Monoclinic Co2CuAu3In6 from first principles

This crystal was derived from CoAuIn2 (Cmmm; itself made from NiIn by substitution) by replacing 33.3% of the Co by Cu in an ordered pattern.

Method
Our DFT code relaxed the cell in PBE, with our DFT code's soft PAW datasets, plane waves to 420 eV, Gaussian smearing of 0.1 eV. That geometry also served for LDA (VASP). A copy was also relaxed with the machine-learned potential SevenNet-0.

Computing times, on virtual CPUs of a shared Intel Xeon (Granite Rapids) server
Method | k-points | One run
PBE (our DFT code) | 6×6×3 | 83 s on 16 CPUs
LDA (VASP) | 6×6×3 | not given
SevenNet-0 | n/a | under 1 s on 1 CPU
One run is the wall time to compute the 12-atom cell from scratch, at fixed geometry with those k-points, plus any analysis of its bands, orbitals and charges, which differs between methods.

The density of states is a broadened average over interpolated bands, and can be 20% or more from the value at the Fermi level itself. The spins were started parallel, and another order may lie lower.

Structure
The crystal is monoclinic, P2/m (No. 10), with a = 5.518 Å, b = 9.287 Å, c = 5.606 Å, β = 119.5°. Its sites are Cu 1c (0, 0, 1/2); Co 1d (1/2, 0, 0), 1h (1/2, 1/2, 1/2); In 4o (0.655, 0.245, 0.322), 1a (0, 0, 0), 1b (0, 1/2, 0); Au 1g (1/2, 0, 1/2), 1f (0, 1/2, 1/2), 1e (1/2, 1/2, 0).

Properties
Property | PBE | SevenNet-0 | LDA
Formation energy (eV/atom) | −0.021 | −0.026 | n/a
Spin moment per atom (μB) | 0.15 | n/a | 0.00
Volume per atom (Å³) | 20.85 | 20.75 | n/a
Bulk modulus (GPa) | n/a | 84 | n/a
Density of states within 0.4 eV of E_F (states/eV per atom) | 0.50 | n/a | 0.56

It has no band gap in PBE. r2SCAN in our DFT code has no result, as it didn't converge within the allowed steps.

Stability
At 0 K, SevenNet-0 finds it unstable, with imaginary vibration at the zone centre (down to 32i cm⁻¹). Its PBE energy of mixing from CoAuIn2 and CuAuIn2 in the Cmmm structure is −8 meV/atom.